Relaxed structures: SeO2

A uniaxial stress strained SeO2 along [010]. Positive strain is tensile. The atoms and the rest of the lattice relaxed, so that the only stress is the imposed one.

SeO2 (Pmc21), +1% uniaxial strain along [010], relaxed in HSE06+D3 (VASP):
{"group": "Pmc2_1", "cell": {"a": 5.069, "b": 4.546, "c": 7.772}, "sites": [["O", "2a", 0, 0.2311, 0.6988], ["O", "2b", 0.5, 0.389, 0.409], ["O", "4c", 0.2506, 0.1648, 0.0311], ["Se", "2a", 0, 0.1074, 0.503], ["Se", "2b", 0.5, 0.2596, 0.8774]]}

SeO2 (Pmc21), +1% uniaxial strain along [010], relaxed in rVV10 (our DFT code) (doubtful: it relaxed to a cell whose proportions differ from the given one's by over 8%):
{"group": "Pmc2_1", "cell": {"a": 5.199, "b": 4.602, "c": 7.352}, "sites": [["O", "2a", 0, 0.2715, 0.6983], ["O", "2b", 0.5, 0.3921, 0.4159], ["O", "4c", 0.2516, 0.1455, 0.0379], ["Se", "2a", 0, 0.1275, 0.4908], ["Se", "2b", 0.5, 0.256, 0.8696]]}

SeO2 (Pmc21), +1% uniaxial strain along [010], relaxed in r2SCAN+D3(BJ) (our DFT code):
{"group": "Pmc2_1", "cell": {"a": 5.086, "b": 4.542, "c": 7.374}, "sites": [["O", "2a", 0, 0.2644, 0.6966], ["O", "2b", 0.5, 0.3957, 0.4163], ["O", "4c", 0.2508, 0.148, 0.0354], ["Se", "2a", 0, 0.1238, 0.4935], ["Se", "2b", 0.5, 0.2541, 0.8731]]}

SeO2 (Pmc21), +2% uniaxial strain along [010], relaxed in HSE06+D3 (VASP):
{"group": "Pmc2_1", "cell": {"a": 5.066, "b": 4.591, "c": 7.722}, "sites": [["O", "2a", 0, 0.233, 0.6977], ["O", "2b", 0.5, 0.3929, 0.411], ["O", "4c", 0.2508, 0.1619, 0.0316], ["Se", "2a", 0, 0.1069, 0.5013], ["Se", "2b", 0.5, 0.2596, 0.8773]]}

SeO2 (Pmc21), +2% uniaxial strain along [010], relaxed in rVV10 (our DFT code) (doubtful: it relaxed to a cell whose proportions differ from the given one's by over 8%):
{"group": "Pmc2_1", "cell": {"a": 5.197, "b": 4.647, "c": 7.288}, "sites": [["O", "2a", 0, 0.2745, 0.6968], ["O", "2b", 0.5, 0.3965, 0.4186], ["O", "4c", 0.2519, 0.1415, 0.0385], ["Se", "2a", 0, 0.1276, 0.4887], ["Se", "2b", 0.5, 0.2559, 0.8694]]}

SeO2 (Pmc21), +2% uniaxial strain along [010], relaxed in r2SCAN+D3(BJ) (our DFT code):
{"group": "Pmc2_1", "cell": {"a": 5.084, "b": 4.587, "c": 7.326}, "sites": [["O", "2a", 0, 0.266, 0.6953], ["O", "2b", 0.5, 0.3997, 0.4183], ["O", "4c", 0.251, 0.1451, 0.0359], ["Se", "2a", 0, 0.1231, 0.4918], ["Se", "2b", 0.5, 0.2543, 0.873]]}

SeO2 (Pmc21), +3% uniaxial strain along [010], relaxed in HSE06+D3 (VASP):
{"group": "Pmc2_1", "cell": {"a": 5.065, "b": 4.636, "c": 7.675}, "sites": [["O", "2a", 0, 0.2347, 0.6965], ["O", "2b", 0.5, 0.397, 0.413], ["O", "4c", 0.2511, 0.1591, 0.0319], ["Se", "2a", 0, 0.1063, 0.4998], ["Se", "2b", 0.5, 0.2596, 0.8773]]}

SeO2 (Pmc21), +3% uniaxial strain along [010], relaxed in rVV10 (our DFT code) (doubtful: it relaxed to a cell whose proportions differ from the given one's by over 8%):
{"group": "Pmc2_1", "cell": {"a": 5.196, "b": 4.693, "c": 7.23}, "sites": [["O", "2a", 0, 0.2769, 0.6953], ["O", "2b", 0.5, 0.4009, 0.4212], ["O", "4c", 0.2522, 0.1378, 0.039], ["Se", "2a", 0, 0.1274, 0.4867], ["Se", "2b", 0.5, 0.2559, 0.8693]]}

SeO2 (Pmc21), +3% uniaxial strain along [010], relaxed in r2SCAN+D3(BJ) (our DFT code):
{"group": "Pmc2_1", "cell": {"a": 5.082, "b": 4.632, "c": 7.282}, "sites": [["O", "2a", 0, 0.2671, 0.6941], ["O", "2b", 0.5, 0.4037, 0.4203], ["O", "4c", 0.2513, 0.1424, 0.0364], ["Se", "2a", 0, 0.1223, 0.4903], ["Se", "2b", 0.5, 0.2543, 0.873]]}

SeO2 (Pmc21), +3% uniaxial strain along [010], other dimensions held, relaxed in HSE06+D3 (VASP):
{"group": "Pmc2_1", "cell": {"a": 5.071, "b": 4.636, "c": 7.804}, "sites": [["O", "2a", 0, 0.23, 0.6965], ["O", "2b", 0.5, 0.3983, 0.4115], ["O", "4c", 0.2509, 0.1601, 0.0309], ["Se", "2a", 0, 0.1063, 0.5021], ["Se", "2b", 0.5, 0.2578, 0.8784]]}

SeO2 (Pmc21), +3% uniaxial strain along [010], other dimensions held, relaxed in rVV10 (our DFT code):
{"group": "Pmc2_1", "cell": {"a": 5.202, "b": 4.693, "c": 7.423}, "sites": [["O", "2a", 0, 0.265, 0.6964], ["O", "2b", 0.5, 0.3984, 0.4175], ["O", "4c", 0.2521, 0.1444, 0.0372], ["Se", "2a", 0, 0.1231, 0.4912], ["Se", "2b", 0.5, 0.257, 0.8709]]}

SeO2 (Pmc21), +3% uniaxial strain along [010], other dimensions held, relaxed in r2SCAN+D3(BJ) (our DFT code):
{"group": "Pmc2_1", "cell": {"a": 5.089, "b": 4.632, "c": 7.425}, "sites": [["O", "2a", 0, 0.2597, 0.6947], ["O", "2b", 0.5, 0.4032, 0.4181], ["O", "4c", 0.2511, 0.1457, 0.035], ["Se", "2a", 0, 0.1205, 0.4935], ["Se", "2b", 0.5, 0.2541, 0.8742]]}
